Relaxed structures: Au12CuIn3

One point defect at a time was put into Au12CuIn3: In-on-Au antisite (site 1 of 5); Au vacancy (site 2 of 5). The perfect cell has 32 atoms. Its lattice was held, and the atoms relaxed.

Au12CuIn3 (P4/mmm), relaxed in r2SCAN:
{"group": "P4/mmm", "cell": {"a": 4.166, "c": 16.443}, "sites": [["Au", "1c", 0.5, 0.5, 0], ["Au", "1d", 0.5, 0.5, 0.5], ["Au", "2h", 0.5, 0.5, 0.243], ["Au", "4i", 0, 0.5, 0.1154], ["Au", "4i", 0, 0.5, 0.3715], ["Cu", "1a", 0, 0, 0], ["In", "1b", 0, 0, 0.5], ["In", "2g", 0, 0, 0.243]]}

Au12CuIn3 (P4/mmm), relaxed in PBEsol:
{"group": "P4/mmm", "cell": {"a": 4.13, "c": 16.299}, "sites": [["Au", "1c", 0.5, 0.5, 0], ["Au", "1d", 0.5, 0.5, 0.5], ["Au", "2h", 0.5, 0.5, 0.2428], ["Au", "4i", 0, 0.5, 0.1155], ["Au", "4i", 0, 0.5, 0.3714], ["Cu", "1a", 0, 0, 0], ["In", "1b", 0, 0, 0.5], ["In", "2g", 0, 0, 0.243]]}

A neutral In-on-Au antisite (site 1 of 5) in Au12CuIn3 (P4/mmm), 32-atom cell, relaxed in r2SCAN:
{"group": "I4/mmm", "cell": {"a": 5.892, "c": 32.887}, "sites": [["Au", "2b", 0, 0, 0.5], ["Au", "4e", 0, 0, 0.1227], ["Au", "4e", 0, 0, 0.2505], ["Au", "4e", 0, 0, 0.3767], ["Au", "16m", 0.2492, 0.2492, 0.1862], ["Au", "16m", 0.2492, 0.2492, 0.4419], ["Cu", "4c", 0, 0.5, 0], ["In", "2a", 0, 0, 0], ["In", "4d", 0, 0.5, 0.25], ["In", "8g", 0, 0.5, 0.1216]]}

A neutral In-on-Au antisite (site 1 of 5) in Au12CuIn3 (P4/mmm), 32-atom cell, relaxed in PBEsol:
{"group": "I4/mmm", "cell": {"a": 5.841, "c": 32.599}, "sites": [["Au", "2b", 0, 0, 0.5], ["Au", "4e", 0, 0, 0.1225], ["Au", "4e", 0, 0, 0.2505], ["Au", "4e", 0, 0, 0.3765], ["Au", "16m", 0.2488, 0.2488, 0.4417], ["Au", "16m", 0.2491, 0.2491, 0.1863], ["Cu", "4c", 0, 0.5, 0], ["In", "2a", 0, 0, 0], ["In", "4d", 0, 0.5, 0.25], ["In", "8g", 0, 0.5, 0.1217]]}

A neutral Au vacancy (site 2 of 5) in Au12CuIn3 (P4/mmm), 32-atom cell, relaxed in r2SCAN:
{"group": "I4/mmm", "cell": {"a": 5.892, "c": 32.887}, "sites": [["Au", "2a", 0, 0, 0], ["Au", "4e", 0, 0, 0.1297], ["Au", "4e", 0, 0, 0.2494], ["Au", "4e", 0, 0, 0.3737], ["Au", "16m", 0.2477, 0.2477, 0.4375], ["Au", "16m", 0.248, 0.248, 0.3079], ["Cu", "4d", 0, 0.5, 0.25], ["In", "4c", 0, 0.5, 0], ["In", "8g", 0, 0.5, 0.1276]]}

A neutral Au vacancy (site 2 of 5) in Au12CuIn3 (P4/mmm), 32-atom cell, relaxed in PBEsol:
{"group": "I4/mmm", "cell": {"a": 5.841, "c": 32.599}, "sites": [["Au", "2a", 0, 0, 0], ["Au", "4e", 0, 0, 0.1297], ["Au", "4e", 0, 0, 0.2494], ["Au", "4e", 0, 0, 0.3732], ["Au", "16m", 0.2483, 0.2483, 0.3079], ["Au", "16m", 0.2483, 0.2483, 0.4371], ["Cu", "4d", 0, 0.5, 0.25], ["In", "4c", 0, 0.5, 0], ["In", "8g", 0, 0.5, 0.1277]]}
